Triclinic C6Al2Cl10N2Se4 from first principles

This crystal was derived from C6Al2Cl10N2S4 (P-1) by replacing S by Se.

Our DFT code relaxed the cell in r2SCAN+D3(BJ), with our DFT code's soft PAW datasets, plane waves to 500 eV, Gaussian smearing of 0.02 eV. That geometry also served for the hybrid HSE06+D3(BJ) (our DFT code). A copy was also relaxed with rVV10 (our DFT code).

Computing times, on virtual CPUs of a shared AMD EPYC server
Method | k-points | One run
r2SCAN+D3(BJ) (our DFT code) | 4×4×2 | 1.9 min on 2 CPUs
r2SCAN+D3(BJ) (VASP) | 4×4×2 | not given
rVV10 (our DFT code) | 4×4×2 | 79 s on 2 CPUs
r2SCAN+rVV10 (our DFT code) | 4×4×2 | 98 s on 2 CPUs
HSE06+D3(BJ) (our DFT code) | 3×3×2 | 2.8 min on 2 CPUs
One run is the wall time to compute the 24-atom cell from scratch, at fixed geometry with those k-points, plus any analysis of its bands, orbitals and charges, which differs between methods. Semilocal runs correct the energies, forces and stresses of HSE06+D3(BJ) (our DFT code) for a coarse k-mesh, and a single run's time leaves them out.

The formation energy's elemental references include diamond-cubic C. The HSE06+D3(BJ) k-mesh is coarse, which can put its gap about 0.05 eV off.

The crystal is triclinic, P-1 (No. 2), with a = 7.056 Å, b = 7.292 Å, c = 11.794 Å, α = 105.5°, β = 101.8°, γ = 99.3°. Its sites are C 2i (0.168, 0.514, 0.5947), 2i (0.152, 0.400, 0.4731), 2i (0.012, 0.613, 0.6184); N 2i (0.676, 0.476, 0.3162); Al 2i (0.299, 0.800, 0.1923); Se 2i (0.669, 0.341, 0.1696), 2i (0.960, 0.241, 0.2207); Cl 2i (0.330, 0.278, 0.4407), 2i (0.292, 0.508, 0.0852), 2i (0.259, 0.968, 0.0652), 2i (0.057, 0.794, 0.2744), 2i (0.422, 0.058, 0.6779).

At 0 K, rVV10 finds no imaginary vibration at the zone centre.

Property | r2SCAN+D3(BJ) | HSE06+D3(BJ) | rVV10
Band gap (eV) | 0.76 | 1.17 | 0.64
Formation energy (eV/atom) | −0.595 | n/a | −0.578
Volume per atom (Å³) | 23.21 | n/a | 23.00
Bulk modulus (GPa) | n/a | n/a | 14
Harmonic-mean electron mass (m_e) | n/a | 2.286 | n/a

In r2SCAN+D3(BJ) the gap is nearly direct; the valence edge is mainly Se p, C p and Cl p; the conduction edge is mainly Se p.